Relaxed structures: SnGe

In SnGe, every Sn atom was replaced by Si, Ta, Pt or Pb. Each began in the structure of SnGe, and the atoms and the lattice relaxed within its symmetry.

SnGe (P3m1), relaxed in vdW-DF3-opt1 (Quantum ESPRESSO):
{"group": "P3m1", "cell": {"a": 4.324, "c": 10.738}, "sites": [["Ge", "1a", 0, 0, 0.4935], ["Ge", "1b", "1/3", "2/3", 0.0965], ["Ge", "1c", "2/3", "1/3", 0.1615], ["Sn", "1a", 0, 0, 0.7393], ["Sn", "1b", "1/3", "2/3", 0.8494], ["Sn", "1c", "2/3", "1/3", 0.4098]]}

SnGe (P3m1), relaxed in LAK (VASP):
{"group": "P3m1", "cell": {"a": 4.435, "c": 10.93}, "sites": [["Ge", "1a", 0, 0, 0.4944], ["Ge", "1b", "1/3", "2/3", 0.094], ["Ge", "1c", "2/3", "1/3", 0.1625], ["Sn", "1a", 0, 0, 0.7414], ["Sn", "1b", "1/3", "2/3", 0.846], ["Sn", "1c", "2/3", "1/3", 0.4117]]}

SnGe (P3m1), relaxed in BLYP (SIESTA):
{"group": "P3m1", "cell": {"a": 4.523, "c": 11.161}, "sites": [["Ge", "1a", 0, 0, 0.4943], ["Ge", "1b", "1/3", "2/3", 0.0945], ["Ge", "1c", "2/3", "1/3", 0.1622], ["Sn", "1a", 0, 0, 0.7408], ["Sn", "1b", "1/3", "2/3", 0.8468], ["Sn", "1c", "2/3", "1/3", 0.4113]]}

SiGe (P3m1), relaxed in vdW-DF3-opt1 (Quantum ESPRESSO):
{"group": "P3m1", "cell": {"a": 3.927, "c": 9.616}, "sites": [["Ge", "1a", 0, 0, 0.5012], ["Ge", "1b", "1/3", "2/3", 0.0798], ["Ge", "1c", "2/3", "1/3", 0.169], ["Si", "1a", 0, 0, 0.752], ["Si", "1b", "1/3", "2/3", 0.8299], ["Si", "1c", "2/3", "1/3", 0.4181]]}

SiGe (P3m1), relaxed in LAK (VASP):
{"group": "P3m1", "cell": {"a": 3.969, "c": 9.735}, "sites": [["Ge", "1a", 0, 0, 0.5017], ["Ge", "1b", "1/3", "2/3", 0.0789], ["Ge", "1c", "2/3", "1/3", 0.1694], ["Si", "1a", 0, 0, 0.7524], ["Si", "1b", "1/3", "2/3", 0.8291], ["Si", "1c", "2/3", "1/3", 0.4184]]}

SiGe (P3m1), relaxed in HSE06 (our DFT code):
{"group": "P3m1", "cell": {"a": 3.927, "c": 9.62}, "sites": [["Ge", "1a", 0, 0, 0.5014], ["Ge", "1b", "1/3", "2/3", 0.0796], ["Ge", "1c", "2/3", "1/3", 0.1691], ["Si", "1a", 0, 0, 0.752], ["Si", "1b", "1/3", "2/3", 0.8297], ["Si", "1c", "2/3", "1/3", 0.4182]]}

SiGe (P3m1), relaxed in BLYP (SIESTA):
{"group": "P3m1", "cell": {"a": 4.059, "c": 9.946}, "sites": [["Ge", "1a", 0, 0, 0.5016], ["Ge", "1b", "1/3", "2/3", 0.0793], ["Ge", "1c", "2/3", "1/3", 0.1692], ["Si", "1a", 0, 0, 0.7523], ["Si", "1b", "1/3", "2/3", 0.8293], ["Si", "1c", "2/3", "1/3", 0.4183]]}

PtGe (P3m1), unstable to distortion according to a learned potential, relaxed in r2SCAN (our DFT code):
{"group": "P3m1", "cell": {"a": 4.198, "c": 7.34}, "sites": [["Ge", "1a", 0, 0, 0.5457], ["Ge", "1b", "1/3", "2/3", 0.0066], ["Ge", "1c", "2/3", "1/3", 0.1517], ["Pt", "1a", 0, 0, 0.8944], ["Pt", "1b", "1/3", "2/3", 0.6733], ["Pt", "1c", "2/3", "1/3", 0.4782]]}

PtGe (P3m1), unstable to distortion according to a learned potential, relaxed in PBEsol (our DFT code):
{"group": "P3m1", "cell": {"a": 4.198, "c": 7.236}, "sites": [["Ge", "1a", 0, 0, 0.5424], ["Ge", "1b", "1/3", "2/3", 0.0085], ["Ge", "1c", "2/3", "1/3", 0.1497], ["Pt", "1a", 0, 0, 0.8959], ["Pt", "1b", "1/3", "2/3", 0.6723], ["Pt", "1c", "2/3", "1/3", 0.4811]]}

PtGe (P3m1), unstable to distortion according to a learned potential, relaxed in vdW-DF3-opt1 (Quantum ESPRESSO):
{"group": "P3m1", "cell": {"a": 4.218, "c": 7.246}, "sites": [["Ge", "1a", 0, 0, 0.5415], ["Ge", "1b", "1/3", "2/3", 0.0086], ["Ge", "1c", "2/3", "1/3", 0.1503], ["Pt", "1a", 0, 0, 0.8955], ["Pt", "1b", "1/3", "2/3", 0.6722], ["Pt", "1c", "2/3", "1/3", 0.4819]]}

PtGe (P3m1), unstable to distortion according to a learned potential, relaxed in LAK (VASP):
{"group": "P3m1", "cell": {"a": 4.252, "c": 7.561}, "sites": [["Ge", "1a", 0, 0, 0.5531], ["Ge", "1b", "1/3", "2/3", 0.9984], ["Ge", "1c", "2/3", "1/3", 0.1559], ["Pt", "1a", 0, 0, 0.8953], ["Pt", "1b", "1/3", "2/3", 0.672], ["Pt", "1c", "2/3", "1/3", 0.4754]]}

PtGe (P3m1), unstable to distortion according to a learned potential, relaxed in HSE06 (our DFT code):
{"group": "P3m1", "cell": {"a": 4.198, "c": 7.321}, "sites": [["Ge", "1a", 0, 0, 0.5453], ["Ge", "1b", "1/3", "2/3", 0.005], ["Ge", "1c", "2/3", "1/3", 0.1521], ["Pt", "1a", 0, 0, 0.8945], ["Pt", "1b", "1/3", "2/3", 0.6723], ["Pt", "1c", "2/3", "1/3", 0.4807]]}

PtGe (P3m1), unstable to distortion according to a learned potential, relaxed in BLYP (SIESTA):
{"group": "P3m1", "cell": {"a": 4.388, "c": 7.548}, "sites": [["Ge", "1a", 0, 0, 0.5481], ["Ge", "1b", "1/3", "2/3", 0.9967], ["Ge", "1c", "2/3", "1/3", 0.1585], ["Pt", "1a", 0, 0, 0.8946], ["Pt", "1b", "1/3", "2/3", 0.6664], ["Pt", "1c", "2/3", "1/3", 0.4858]]}

PbGe (P3m1), unstable to distortion according to a learned potential, relaxed in r2SCAN (our DFT code):
{"group": "P3m1", "cell": {"a": 3.871, "c": 13.991}, "sites": [["Ge", "1a", 0, 0, 0.4871], ["Ge", "1b", "1/3", "2/3", 0.1126], ["Ge", "1c", "2/3", "1/3", 0.1765], ["Pb", "1a", 0, 0, 0.6886], ["Pb", "1b", "1/3", "2/3", 0.9115], ["Pb", "1c", "2/3", "1/3", 0.3737]]}

PbGe (P3m1), unstable to distortion according to a learned potential, relaxed in PBEsol (our DFT code):
{"group": "P3m1", "cell": {"a": 3.756, "c": 14.121}, "sites": [["Ge", "1a", 0, 0, 0.4976], ["Ge", "1b", "1/3", "2/3", 0.1025], ["Ge", "1c", "2/3", "1/3", 0.1759], ["Pb", "1a", 0, 0, 0.6994], ["Pb", "1b", "1/3", "2/3", 0.9026], ["Pb", "1c", "2/3", "1/3", 0.3721]]}

PbGe (P3m1), unstable to distortion according to a learned potential, relaxed in vdW-DF3-opt1 (Quantum ESPRESSO):
{"group": "P3m1", "cell": {"a": 3.764, "c": 14.185}, "sites": [["Ge", "1a", 0, 0, 0.4975], ["Ge", "1b", "1/3", "2/3", 0.1028], ["Ge", "1c", "2/3", "1/3", 0.1755], ["Pb", "1a", 0, 0, 0.699], ["Pb", "1b", "1/3", "2/3", 0.9033], ["Pb", "1c", "2/3", "1/3", 0.372]]}

PbGe (P3m1), unstable to distortion according to a learned potential, relaxed in LAK (VASP):
{"group": "P3m1", "cell": {"a": 4.018, "c": 14.427}, "sites": [["Ge", "1a", 0, 0, 0.482], ["Ge", "1b", "1/3", "2/3", 0.1175], ["Ge", "1c", "2/3", "1/3", 0.1774], ["Pb", "1a", 0, 0, 0.6802], ["Pb", "1b", "1/3", "2/3", 0.9185], ["Pb", "1c", "2/3", "1/3", 0.3744]]}

PbGe (P3m1), unstable to distortion according to a learned potential, relaxed in HSE06 (our DFT code):
{"group": "P3m1", "cell": {"a": 3.871, "c": 13.964}, "sites": [["Ge", "1a", 0, 0, 0.4877], ["Ge", "1b", "1/3", "2/3", 0.1121], ["Ge", "1c", "2/3", "1/3", 0.1758], ["Pb", "1a", 0, 0, 0.6911], ["Pb", "1b", "1/3", "2/3", 0.9106], ["Pb", "1c", "2/3", "1/3", 0.3727]]}

PbGe (P3m1), unstable to distortion according to a learned potential, relaxed in BLYP (SIESTA):
{"group": "P3m1", "cell": {"a": 4.078, "c": 14.425}, "sites": [["Ge", "1a", 0, 0, 0.488], ["Ge", "1b", "1/3", "2/3", 0.1119], ["Ge", "1c", "2/3", "1/3", 0.1744], ["Pb", "1a", 0, 0, 0.6918], ["Pb", "1b", "1/3", "2/3", 0.9084], ["Pb", "1c", "2/3", "1/3", 0.3756]]}

PtGe (P3m1), held on the lattice of SnGe, relaxed in r2SCAN (our DFT code):
{"group": "P3m1", "cell": {"a": 4.337, "c": 10.704}, "sites": [["Ge", "1a", 0, 0, 0.5098], ["Ge", "1b", "1/3", "2/3", 0.0648], ["Ge", "1c", "2/3", "1/3", 0.1789], ["Pt", "1a", 0, 0, 0.7381], ["Pt", "1b", "1/3", "2/3", 0.8338], ["Pt", "1c", "2/3", "1/3", 0.4246]]}

PtGe (P3m1), held on the lattice of SnGe, relaxed in PBEsol (our DFT code):
{"group": "P3m1", "cell": {"a": 4.316, "c": 10.717}, "sites": [["Ge", "1a", 0, 0, 0.5105], ["Ge", "1b", "1/3", "2/3", 0.0577], ["Ge", "1c", "2/3", "1/3", 0.1859], ["Pt", "1a", 0, 0, 0.7405], ["Pt", "1b", "1/3", "2/3", 0.828], ["Pt", "1c", "2/3", "1/3", 0.4274]]}

PtGe (P3m1), held on the lattice of SnGe, relaxed in vdW-DF3-opt1 (Quantum ESPRESSO):
{"group": "P3m1", "cell": {"a": 4.324, "c": 10.739}, "sites": [["Ge", "1a", 0, 0, 0.5101], ["Ge", "1b", "1/3", "2/3", 0.0585], ["Ge", "1c", "2/3", "1/3", 0.1858], ["Pt", "1a", 0, 0, 0.739], ["Pt", "1b", "1/3", "2/3", 0.8297], ["Pt", "1c", "2/3", "1/3", 0.427]]}

PtGe (P3m1), held on the lattice of SnGe, relaxed in LAK (VASP):
{"group": "P3m1", "cell": {"a": 4.435, "c": 10.93}, "sites": [["Ge", "1a", 0, 0, 0.511], ["Ge", "1b", "1/3", "2/3", 0.068], ["Ge", "1c", "2/3", "1/3", 0.1755], ["Pt", "1a", 0, 0, 0.7345], ["Pt", "1b", "1/3", "2/3", 0.8405], ["Pt", "1c", "2/3", "1/3", 0.4206]]}

PtGe (P3m1), held on the lattice of SnGe, relaxed in HSE06 (our DFT code):
{"group": "P3m1", "cell": {"a": 4.337, "c": 10.687}, "sites": [["Ge", "1a", 0, 0, 0.5091], ["Ge", "1b", "1/3", "2/3", 0.0696], ["Ge", "1c", "2/3", "1/3", 0.1746], ["Pt", "1a", 0, 0, 0.7351], ["Pt", "1b", "1/3", "2/3", 0.8383], ["Pt", "1c", "2/3", "1/3", 0.4233]]}

PtGe (P3m1), held on the lattice of SnGe, relaxed in BLYP (SIESTA):
{"group": "P3m1", "cell": {"a": 4.523, "c": 11.161}, "sites": [["Ge", "1a", 0, 0, 0.5156], ["Ge", "1b", "1/3", "2/3", 0.0549], ["Ge", "1c", "2/3", "1/3", 0.1838], ["Pt", "1a", 0, 0, 0.7439], ["Pt", "1b", "1/3", "2/3", 0.8279], ["Pt", "1c", "2/3", "1/3", 0.4238]]}
